Relaxed structures: LiBa2PtO6

In LiBa2PtO6, every Li atom was replaced by Na or K. Each began in the structure of LiBa2PtO6, and the atoms and the lattice relaxed within its symmetry.

LiBa2PtO6 (P4/mmm), relaxed in PBEsol (VASP):
{"group": "P4/mmm", "cell": {"a": 3.936, "c": 8.402}, "sites": [["Ba", "2h", 0.5, 0.5, 0.2252], ["Li", "1a", 0, 0, 0], ["O", "2e", 0, 0.5, 0.5], ["O", "2f", 0, 0.5, 0], ["O", "2g", 0, 0, 0.2705], ["Pt", "1b", 0, 0, 0.5]]}

NaBa2PtO6 (P4/mmm), unstable to distortion according to a learned potential, relaxed in PBEsol (VASP):
{"group": "P4/mmm", "cell": {"a": 4.114, "c": 8.241}, "sites": [["Ba", "2h", 0.5, 0.5, 0.232], ["Na", "1a", 0, 0, 0], ["O", "2e", 0, 0.5, 0.5], ["O", "2f", 0, 0.5, 0], ["O", "2g", 0, 0, 0.2718], ["Pt", "1b", 0, 0, 0.5]]}

KBa2PtO6 (P4/mmm), unstable to distortion according to a learned potential, relaxed in PBEsol (VASP):
{"group": "P4/mmm", "cell": {"a": 4.193, "c": 8.563}, "sites": [["Ba", "2h", 0.5, 0.5, 0.2422], ["K", "1a", 0, 0, 0], ["O", "2e", 0, 0.5, 0.5], ["O", "2f", 0, 0.5, 0], ["O", "2g", 0, 0, 0.2813], ["Pt", "1b", 0, 0, 0.5]]}
